Crystal record: BaGe7P12 (R-3)

The starting structure is a calculated one from the Open Quantum Materials Database.

How was it computed?
We optimised the atoms and lattice with plane-wave HSE06 in our DFT code, keeping the symmetry. For comparison we relaxed it with the machine-learned potential PET-OMat-S, the hybrid HISS (our DFT code) and PBEsol (our DFT code).

Computing times, on virtual CPUs of a shared AMD EPYC server
Method | k-points | One run
HSE06 (our DFT code) | 3×3×3 | 65 s on 2 CPUs
HSE06 (VASP) | 2×2×2 | not given
PBEsol (our DFT code) | 3×3×3 | 27 s on 1 CPU
r2SCAN (our DFT code) | 3×3×3 | 50 s on 1 CPU
mBJ (VASP) | 3×3×3 | not given
HISS (our DFT code) | 2×2×2 | 92 s on 1 CPU
PET-OMat-S | n/a | under 1 s on 1 CPU
One run is the wall time to compute the 20-atom cell from scratch, at fixed geometry with those k-points, plus any analysis of its bands, orbitals and charges, which differs between methods. Semilocal runs correct the energies, forces and stresses of HSE06 (VASP) and HISS (our DFT code) for a coarse k-mesh, and a single run's time leaves them out.

The formation energy's elemental references include orthorhombic P. HISS is a doubly range-separated hybrid on PBE, with exact exchange only at middle range.

Where are the atoms?
{"space_group": "R-3 (No. 148, hexagonal axes)", "abc_angstrom": [12.69, 12.69, 9.342], "angles": [90, 90, 120], "sites": [["P", "18f", 0.0962, 0.3286, 0.0403], ["P", "18f", 0.1714, 0.1037, 0.3192], ["Ge", "3b", 0, 0, 0.5], ["Ge", "18f", 0.0305, 0.6017, 0.0461], ["Ba", "3a", 0, 0, 0]]}

What does the calculation predict?
Property | Method and value
Formation energy (eV/atom) | HSE06 gives −0.207, PET-OMat-S gives −0.166, PBEsol gives −0.187
Bulk modulus (GPa) | PET-OMat-S gives 40, HISS gives 55, PBEsol gives 46
Shear modulus (GPa) | PET-OMat-S gives 29, HISS gives 41, PBEsol gives 35

What has been measured?
The measured lattice constant a is 12.6309 Å (Weippert, 2021), while HSE06 gives 12.690 Å. The measured lattice constant c is 9.24718 Å (Weippert, 2021), while HSE06 gives 9.342 Å.

What is known of its stability?
At 0 K, PBEsol finds no imaginary vibration at the zone centre.